Computed properties of ScTi7 (P-6m2)

ScTi7 was derived from Ti (P63/mmc) by replacing 12.5% of the Ti by Sc in an ordered pattern.

How was it computed?
The geometry is from r2SCAN (VASP, 450 eV cutoff) under symmetry constraints. Single-point runs followed with r2SCAN-L (VASP). Values from PBEsol (VASP) and the machine-learned potential PET-OMAD-S follow a separate relaxation.

Computing times, on virtual CPUs of a shared Intel Xeon server
Method | k-points | One run
r2SCAN (VASP) | 8×8×8 | 3.9 min on 2 CPUs
PBEsol (VASP) | 8×8×8 | 3.7 min on 1 CPU
r2SCAN-L (VASP) | 8×8×8 | 2.1 min on 2 CPUs
PET-OMAD-S | n/a | under 1 s on 1 CPU
One run is the wall time to compute the 8-atom cell from scratch, at fixed geometry with those k-points, plus any analysis of its bands, orbitals and charges, which differs between methods.

r2SCAN-L is an orbital-free form of r2SCAN, which takes the density's Laplacian in place of the kinetic energy density. The density of states is a broadened average over interpolated bands, and can be 20% or more from the value at the Fermi level itself.

Where are the atoms?
data_ScTi7
_symmetry_space_group_name_H-M 'P-6m2'
_symmetry_Int_Tables_number 187
_cell_length_a 5.974
_cell_length_b 5.974
_cell_length_c 4.666
_cell_angle_alpha 90
_cell_angle_beta 90
_cell_angle_gamma 120
loop_
_atom_site_label
_atom_site_fract_x
_atom_site_fract_y
_atom_site_fract_z
Sc1 0 0 0
Ti1 0.5001 0.0003 0
Ti2 0.172 0.344 0.5
Ti3 0.6667 0.3333 0.5

What does the calculation predict?
Formation energy (eV/atom): r2SCAN gives 0.030, PBEsol gives 0.027, PET-OMAD-S gives 0.040
Volume per atom (Å³): r2SCAN gives 18.03, PBEsol gives 17.30, PET-OMAD-S gives 17.35
Bulk modulus (GPa): PET-OMAD-S gives 98
Density of states within 0.4 eV of E_F (states/eV per atom): r2SCAN gives 1.02, PBEsol gives 1.17, r2SCAN-L gives 1.15
Shear modulus (GPa): PET-OMAD-S gives 38
Debye temperature from elasticity (K): PET-OMAD-S gives 374

It has no band gap in r2SCAN, and the states at the Fermi level are mainly Ti d.

What is known of its stability?
At 0 K, PBEsol in the program Quantum ESPRESSO finds no imaginary vibration at the zone centre. In r2SCAN it is unstable against its elements.